Relaxed structures: BaMgAgGa

One point defect at a time was put into BaMgAgGa: Ag vacancy; Mg-on-Ag antisite. The perfect cell has 32 atoms. Its lattice was held, and the atoms relaxed.

A neutral Ag vacancy in BaMgAgGa (R3m), 32-atom cell, relaxed in r2SCAN:
{"group": "R3m", "cell": {"a": 9.471, "c": 35.149}, "sites": [["Ag", "3a", 0, 0, 0.5939], ["Ag", "9b", 0.0002, 0.5001, 0.5945], ["Ag", "9b", 0.0021, 0.501, 0.0947], ["Ba", "3a", 0, 0, 0.0063], ["Ba", "3a", 0, 0, 0.5], ["Ba", "9b", 0.0018, 0.5009, 0.0001], ["Ba", "9b", 0.0055, 0.5027, 0.5003], ["Ga", "3a", 0, 0, 0.4029], ["Ga", "3a", 0, 0, 0.9041], ["Ga", "9b", 0.0006, 0.5003, 0.8998], ["Ga", "9b", 0.0071, 0.5036, 0.3996], ["Mg", "3a", 0, 0, 0.2488], ["Mg", "3a", 0, 0, 0.7474], ["Mg", "9b", 0.0006, 0.5003, 0.2511], ["Mg", "9b", 0.0129, 0.5065, 0.7502]]}

A neutral Ag vacancy in BaMgAgGa (R3m), 32-atom cell, relaxed in PBEsol:
{"group": "R3m", "cell": {"a": 9.398, "c": 34.346}, "sites": [["Ag", "3a", 0, 0, 0.4058], ["Ag", "9b", 0.1667, 0.3334, 0.7386], ["Ag", "9b", 0.1681, 0.3361, 0.2386], ["Ba", "3a", 0, 0, 0.4999], ["Ba", "3a", 0, 0, 0.9944], ["Ba", "9b", 0.1683, 0.3365, 0.3335], ["Ba", "9b", 0.1697, 0.3395, 0.8333], ["Ga", "3a", 0, 0, 0.0967], ["Ga", "3a", 0, 0, 0.5972], ["Ga", "9b", 0.1669, 0.3339, 0.4344], ["Ga", "9b", 0.1707, 0.3415, 0.935], ["Mg", "3a", 0, 0, 0.2514], ["Mg", "3a", 0, 0, 0.7503], ["Mg", "9b", 0.1669, 0.3338, 0.081], ["Mg", "9b", 0.1747, 0.3494, 0.5821]]}

A neutral Mg-on-Ag antisite in BaMgAgGa (R3m), 32-atom cell, relaxed in r2SCAN:
{"group": "R3m", "cell": {"a": 9.471, "c": 35.149}, "sites": [["Ag", "3a", 0, 0, 0.594], ["Ag", "9b", 0.1669, 0.3339, 0.9282], ["Ag", "9b", 0.1685, 0.337, 0.4293], ["Ba", "3a", 0, 0, 0.4986], ["Ba", "3a", 0, 0, 0.9994], ["Ba", "9b", 0.0092, 0.5046, 0.5018], ["Ba", "9b", 0.1669, 0.3338, 0.3338], ["Ga", "3a", 0, 0, 0.3948], ["Ga", "3a", 0, 0, 0.9019], ["Ga", "9b", 0.1673, 0.3345, 0.2343], ["Ga", "9b", 0.1685, 0.337, 0.735], ["Mg", "3a", 0, 0, 0.0984], ["Mg", "3a", 0, 0, 0.2488], ["Mg", "3a", 0, 0, 0.7484], ["Mg", "9b", 0.0007, 0.5004, 0.2512], ["Mg", "9b", 0.1725, 0.345, 0.0815]]}

A neutral Mg-on-Ag antisite in BaMgAgGa (R3m), 32-atom cell, relaxed in PBEsol:
{"group": "R3m", "cell": {"a": 9.398, "c": 34.346}, "sites": [["Ag", "3a", 0, 0, 0.4058], ["Ag", "9b", 0.0007, 0.5003, 0.4047], ["Ag", "9b", 0.0034, 0.5017, 0.9044], ["Ba", "3a", 0, 0, 0.5014], ["Ba", "3a", 0, 0, 0.9998], ["Ba", "9b", 0.1667, 0.3334, 0.3336], ["Ba", "9b", 0.1728, 0.3455, 0.8317], ["Ga", "3a", 0, 0, 0.0979], ["Ga", "3a", 0, 0, 0.6051], ["Ga", "9b", 0.0012, 0.5006, 0.1004], ["Ga", "9b", 0.0027, 0.5014, 0.5993], ["Mg", "3a", 0, 0, 0.2513], ["Mg", "3a", 0, 0, 0.7513], ["Mg", "3a", 0, 0, 0.8992], ["Mg", "9b", 0.0104, 0.5052, 0.2512], ["Mg", "9b", 0.1671, 0.3342, 0.0811]]}
